Orthorhombic SrCaAl4Pt2Pb2 from first principles

This crystal was built from SrMg2PtSn (I4mm) by replacing Sn by Pb, then replacing Mg by Al, then replacing 50% of the Sr by Ca in an ordered pattern.

Method
r2SCAN: meta-GGA DFT, gave the structure
HSE06: hybrid DFT, relaxed for itself
PBEsol: plane-wave DFT, relaxed for itself
SevenNet-0: machine-learned potential, relaxed for itself

Computing times, on virtual CPUs of a shared AMD EPYC server
Method | k-points | One run
r2SCAN | 5×6×6 | 86 s on 1 CPU
PBEsol | 5×6×6 | 57 s on 1 CPU
r2SCAN+SOC | 5×6×6 | 1.8 min on 2 CPUs
HSE06 | 5×6×6 | 69 s on 6 CPUs
HISS | 5×6×6 | 72 s on 6 CPUs
SevenNet-0 | n/a | under 1 s on 1 CPU
One run is the wall time to compute the 10-atom cell from scratch, at fixed geometry with those k-points, plus any analysis of its bands, orbitals and charges, which differs between methods.

HSE06 tends to make a metal's bands too wide and its moments too large, so a GGA is often nearer to measurement. The density of states is a broadened average over interpolated bands, and can be 20% or more from the value at the Fermi level itself.

Structure
The crystal is orthorhombic, Amm2 (No. 38), with a = 6.129 Å, b = 6.147 Å, c = 11.878 Å. Its sites are Al 8f (0.252, 0.248, 0.2704); Ca 2b (1/2, 0, 0.4968); Sr 2a (0, 0, 0.0020); Pb 2b (1/2, 0, 0.1078), 2a (0, 0, 0.6090); Pt 2b (1/2, 0, 0.8707), 2a (0, 0, 0.3713).

Properties
Property | r2SCAN | HSE06 | PBEsol | SevenNet-0
Formation energy (eV/atom) | −0.719 | −0.718 | −0.628 | −0.612
Volume per atom (Å³) | 22.37 | 22.35 | 22.05 | 23.28
Bulk modulus (GPa) | n/a | 72 | 73 | 43
Density of states within 0.4 eV of E_F (states/eV per atom) | 0.32 | 0.29 | 0.35 | n/a
Shear modulus (GPa) | n/a | n/a | 31 | 13
Debye temperature from elasticity (K) | n/a | n/a | 238 | 157

It has no band gap in r2SCAN. It has none in HSE06 or HISS either.

Stability
At 0 K, r2SCAN finds no imaginary vibration at the zone centre. Its r2SCAN energy of mixing from SrAl2PtPb and CaAl2PtPb in the I4mm structure is +5 meV/atom.